Relaxed structures: ZrNbCN

One point defect at a time was put into ZrNbCN: C vacancy; N-on-C antisite; C-on-N antisite. The perfect cell has 28 atoms. Its lattice was held, and the atoms relaxed.

A neutral C vacancy in ZrNbCN (R3m), 28-atom cell, relaxed in r2SCAN (VASP):
{"group": "R3", "cell": {"a": 8.489, "c": 15.808}, "sites": [["C", "9b", 0.0494, 0.8092, 0.67], ["C", "9b", 0.1437, 0.4255, 0.0027], ["N", "3a", 0, 0, 0.4979], ["N", "9b", 0.0472, 0.8105, 0.164], ["N", "9b", 0.1428, 0.4279, 0.4978], ["Nb", "3a", 0, 0, 0.747], ["Nb", "9b", 0.0487, 0.8117, 0.4129], ["Nb", "9b", 0.1322, 0.416, 0.7522], ["Zr", "3a", 0, 0, 0.2523], ["Zr", "9b", 0.0468, 0.8016, 0.9138], ["Zr", "9b", 0.1426, 0.4285, 0.2529]]}

A neutral C vacancy in ZrNbCN (R3m), 28-atom cell, relaxed in PBEsol (Quantum ESPRESSO):
{"group": "R3", "cell": {"a": 8.424, "c": 15.659}, "sites": [["C", "9b", 0.0494, 0.8093, 0.6701], ["C", "9b", 0.1436, 0.4258, 0.0029], ["N", "3a", 0, 0, 0.4976], ["N", "9b", 0.0473, 0.8105, 0.1636], ["N", "9b", 0.143, 0.4279, 0.4977], ["Nb", "3a", 0, 0, 0.7479], ["Nb", "9b", 0.0478, 0.8106, 0.4136], ["Nb", "9b", 0.132, 0.416, 0.7529], ["Zr", "3a", 0, 0, 0.2515], ["Zr", "9b", 0.0468, 0.8015, 0.9135], ["Zr", "9b", 0.1424, 0.4284, 0.2524]]}

A neutral N-on-C antisite in ZrNbCN (R3m), 28-atom cell, relaxed in r2SCAN (VASP):
{"group": "R3", "cell": {"a": 8.489, "c": 15.808}, "sites": [["C", "9b", 0.0485, 0.8093, 0.6696], ["C", "9b", 0.1429, 0.4273, 0.0028], ["N", "3a", 0, 0, 0.0031], ["N", "3a", 0, 0, 0.4976], ["N", "9b", 0.0463, 0.8085, 0.1644], ["N", "9b", 0.1421, 0.429, 0.4979], ["Nb", "3a", 0, 0, 0.7464], ["Nb", "9b", 0.049, 0.8108, 0.4134], ["Nb", "9b", 0.1374, 0.4216, 0.7473], ["Zr", "3a", 0, 0, 0.2527], ["Zr", "9b", 0.0474, 0.8082, 0.9189], ["Zr", "9b", 0.1442, 0.4284, 0.2523]]}

A neutral N-on-C antisite in ZrNbCN (R3m), 28-atom cell, relaxed in PBEsol (Quantum ESPRESSO):
{"group": "R3", "cell": {"a": 8.424, "c": 15.659}, "sites": [["C", "9b", 0.0482, 0.8094, 0.6697], ["C", "9b", 0.143, 0.4277, 0.003], ["N", "3a", 0, 0, 0.0031], ["N", "3a", 0, 0, 0.4974], ["N", "9b", 0.0463, 0.8083, 0.1643], ["N", "9b", 0.142, 0.4289, 0.4975], ["Nb", "3a", 0, 0, 0.7472], ["Nb", "9b", 0.0487, 0.8104, 0.4141], ["Nb", "9b", 0.1392, 0.4239, 0.7478], ["Zr", "3a", 0, 0, 0.2521], ["Zr", "9b", 0.0473, 0.8087, 0.9186], ["Zr", "9b", 0.1437, 0.4284, 0.2518]]}

A neutral C-on-N antisite in ZrNbCN (R3m), 28-atom cell, relaxed in r2SCAN (VASP):
{"group": "R3", "cell": {"a": 8.489, "c": 15.808}, "sites": [["C", "3a", 0, 0, 0.1459], ["C", "3a", 0, 0, 0.6396], ["C", "9b", 0.0486, 0.8105, 0.8131], ["C", "9b", 0.1421, 0.427, 0.146], ["N", "9b", 0.0459, 0.8105, 0.3072], ["N", "9b", 0.1439, 0.4307, 0.6406], ["Nb", "3a", 0, 0, 0.889], ["Nb", "9b", 0.0506, 0.8161, 0.5582], ["Nb", "9b", 0.1431, 0.4285, 0.8897], ["Zr", "3a", 0, 0, 0.396], ["Zr", "9b", 0.0476, 0.8092, 0.0621], ["Zr", "9b", 0.1445, 0.4283, 0.393]]}

A neutral C-on-N antisite in ZrNbCN (R3m), 28-atom cell, relaxed in PBEsol (Quantum ESPRESSO):
{"group": "R3", "cell": {"a": 8.424, "c": 15.659}, "sites": [["C", "3a", 0, 0, 0.068], ["C", "3a", 0, 0, 0.5745], ["C", "9b", 0.0484, 0.8102, 0.2416], ["C", "9b", 0.1425, 0.4274, 0.5747], ["N", "9b", 0.0462, 0.8103, 0.7355], ["N", "9b", 0.1436, 0.4303, 0.069], ["Nb", "3a", 0, 0, 0.3184], ["Nb", "9b", 0.0496, 0.8139, 0.9871], ["Nb", "9b", 0.1428, 0.4284, 0.3189], ["Zr", "3a", 0, 0, 0.824], ["Zr", "9b", 0.0474, 0.8091, 0.4899], ["Zr", "9b", 0.1439, 0.4282, 0.8216]]}
